Relaxed structures: WRh3

In WRh3, one W atom in 6 was replaced by Mg or Cu. All runs used one cell of 24 atoms, in which the atoms and the lattice relaxed.

Mg substituting for W in WRh3 (P63/mmc), 1 in 6, relaxed in r2SCAN:
{"group": "R32", "cell": {"a": 9.449, "c": 13.087}, "sites": [["Mg", "3a", 0, 0, 0], ["Rh", "9d", 0, 0.5011, 0], ["Rh", "9e", 0, 0.8335, 0.5], ["Rh", "18f", 0.0006, 0.8315, 0.1688], ["Rh", "18f", 0.0036, 0.5017, 0.333], ["W", "6c", 0, 0, 0.3306], ["W", "9e", 0, 0.3345, 0.5]]}

Mg substituting for W in WRh3 (P63/mmc), 1 in 6, relaxed in PBEsol:
{"group": "R32", "cell": {"a": 9.405, "c": 13.04}, "sites": [["Mg", "3b", 0, 0, 0.5], ["Rh", "9d", 0, 0.8332, 0], ["Rh", "9e", 0, 0.5012, 0.5], ["Rh", "18f", 0.0004, 0.8313, 0.6688], ["Rh", "18f", 0.0035, 0.5019, 0.833], ["W", "6c", 0, 0, 0.1693], ["W", "9d", 0, 0.3345, 0]]}

Mg substituting for W in WRh3 (P63/mmc), 1 in 6, relaxed in r2SCAN+SOC:
{"group": "R32", "cell": {"a": 9.449, "c": 13.088}, "sites": [["Mg", "3b", 0, 0, 0.5], ["Rh", "9d", 0, 0.8335, 0], ["Rh", "9e", 0, 0.501, 0.5], ["Rh", "18f", 0.0006, 0.8315, 0.6688], ["Rh", "18f", 0.0036, 0.5017, 0.833], ["W", "6c", 0, 0, 0.1694], ["W", "9d", 0, 0.3345, 0]]}

Mg substituting for W in WRh3 (P63/mmc), 1 in 6, relaxed in HSE06:
{"group": "R32", "cell": {"a": 9.397, "c": 13.025}, "sites": [["Mg", "3a", 0, 0, 0], ["Rh", "9d", 0, 0.5011, 0], ["Rh", "9e", 0, 0.8334, 0.5], ["Rh", "18f", 0.0007, 0.8315, 0.1691], ["Rh", "18f", 0.0037, 0.5019, 0.3331], ["W", "6c", 0, 0, 0.3305], ["W", "9e", 0, 0.3345, 0.5]]}

Mg substituting for W in WRh3 (P63/mmc), 1 in 6, relaxed in HISS:
{"group": "R32", "cell": {"a": 9.361, "c": 12.982}, "sites": [["Mg", "3a", 0, 0, 0], ["Rh", "9d", 0, 0.5011, 0], ["Rh", "9e", 0, 0.8335, 0.5], ["Rh", "18f", 0.0011, 0.8317, 0.1691], ["Rh", "18f", 0.0035, 0.5019, 0.3333], ["W", "6c", 0, 0, 0.3305], ["W", "9e", 0, 0.3344, 0.5]]}

Cu substituting for W in WRh3 (P63/mmc), 1 in 6, relaxed in r2SCAN:
{"group": "R32", "cell": {"a": 9.429, "c": 13.036}, "sites": [["Cu", "3a", 0, 0, 0], ["Rh", "9d", 0, 0.5013, 0], ["Rh", "9e", 0, 0.8332, 0.5], ["Rh", "18f", 0.0011, 0.8341, 0.1677], ["Rh", "18f", 0.0018, 0.5009, 0.3337], ["W", "6c", 0, 0, 0.331], ["W", "9e", 0, 0.3334, 0.5]]}

Cu substituting for W in WRh3 (P63/mmc), 1 in 6, relaxed in PBEsol:
{"group": "R32", "cell": {"a": 9.384, "c": 12.987}, "sites": [["Cu", "3a", 0, 0, 0], ["Rh", "9d", 0, 0.5015, 0], ["Rh", "9e", 0, 0.8329, 0.5], ["Rh", "18f", 0.0008, 0.8338, 0.1676], ["Rh", "18f", 0.0015, 0.501, 0.3336], ["W", "6c", 0, 0, 0.3313], ["W", "9e", 0, 0.3335, 0.5]]}

Cu substituting for W in WRh3 (P63/mmc), 1 in 6, relaxed in r2SCAN+SOC:
{"group": "R32", "cell": {"a": 9.43, "c": 13.037}, "sites": [["Cu", "3b", 0, 0, 0.5], ["Rh", "9d", 0, 0.8333, 0], ["Rh", "9e", 0, 0.5013, 0.5], ["Rh", "18f", 0.0011, 0.834, 0.6677], ["Rh", "18f", 0.0017, 0.5008, 0.8337], ["W", "6c", 0, 0, 0.169], ["W", "9d", 0, 0.3335, 0]]}

Cu substituting for W in WRh3 (P63/mmc), 1 in 6, relaxed in HSE06:
{"group": "R32", "cell": {"a": 9.375, "c": 12.993}, "sites": [["Cu", "3b", 0, 0, 0.5], ["Rh", "9d", 0, 0.8332, 0], ["Rh", "9e", 0, 0.5016, 0.5], ["Rh", "18f", 0.0014, 0.8337, 0.6685], ["Rh", "18f", 0.002, 0.5014, 0.8338], ["W", "6c", 0, 0, 0.1693], ["W", "9d", 0, 0.3336, 0]]}

Cu substituting for W in WRh3 (P63/mmc), 1 in 6, relaxed in HISS:
{"group": "R32", "cell": {"a": 9.339, "c": 12.954}, "sites": [["Cu", "3b", 0, 0, 0.5], ["Rh", "9d", 0, 0.8334, 0], ["Rh", "9e", 0, 0.5018, 0.5], ["Rh", "18f", 0.0019, 0.8339, 0.6687], ["Rh", "18f", 0.002, 0.5016, 0.834], ["W", "6c", 0, 0, 0.1693], ["W", "9d", 0, 0.3336, 0]]}
